Relaxed structures: MoWIr2Co4

In MoWIr2Co4, every Ir atom was replaced by Al, Ru or Rh. Each began in the structure of MoWIr2Co4, and the atoms and the lattice relaxed within its symmetry.

MoWIr2Co4 (Amm2), spin-polarized, relaxed in PBEsol (VASP):
{"group": "Amm2", "cell": {"a": 4.14, "b": 5.264, "c": 9.065}, "sites": [["Co", "2a", 0, 0, 0.4924], ["Co", "2b", 0.5, 0, 0.1626], ["Co", "4d", 0, 0.2442, 0.2395], ["Ir", "4e", 0.5, 0.2438, 0.4063], ["Mo", "2a", 0, 0, 0.001], ["W", "2b", 0.5, 0, 0.6599]]}

MoWRu2Co4 (Amm2), spin-polarized, relaxed in PBEsol (VASP):
{"group": "Amm2", "cell": {"a": 4.124, "b": 5.224, "c": 8.994}, "sites": [["Co", "2a", 0, 0, 0.4925], ["Co", "2b", 0.5, 0, 0.1636], ["Co", "4d", 0, 0.2415, 0.241], ["Mo", "2a", 0, 0, 0.9985], ["Ru", "4e", 0.5, 0.2435, 0.4056], ["W", "2b", 0.5, 0, 0.6596]]}

MoWRh2Co4 (Amm2), spin-polarized, relaxed in r2SCAN (GPAW) (doubtful):
{"group": "Amm2", "cell": {"a": 4.225, "b": 5.248, "c": 9.083}, "sites": [["Co", "2a", 0, 0, 0.4925], ["Co", "2b", 0.5, 0, 0.1618], ["Co", "4d", 0, 0.2454, 0.2389], ["Mo", "2a", 0, 0, 0.0005], ["Rh", "4e", 0.5, 0.2464, 0.408], ["W", "2b", 0.5, 0, 0.659]]}

MoWAl2Co4 (Amm2), held on the lattice of MoWIr2Co4, spin-polarized, relaxed in PBEsol (VASP):
{"group": "Amm2", "cell": {"a": 4.14, "b": 5.264, "c": 9.065}, "sites": [["Al", "4e", 0.5, 0.2396, 0.3964], ["Co", "2a", 0, 0, 0.4967], ["Co", "2b", 0.5, 0, 0.1499], ["Co", "4d", 0, 0.2405, 0.7493], ["Mo", "2a", 0, 0, 0.0189], ["W", "2b", 0.5, 0, 0.6505]]}
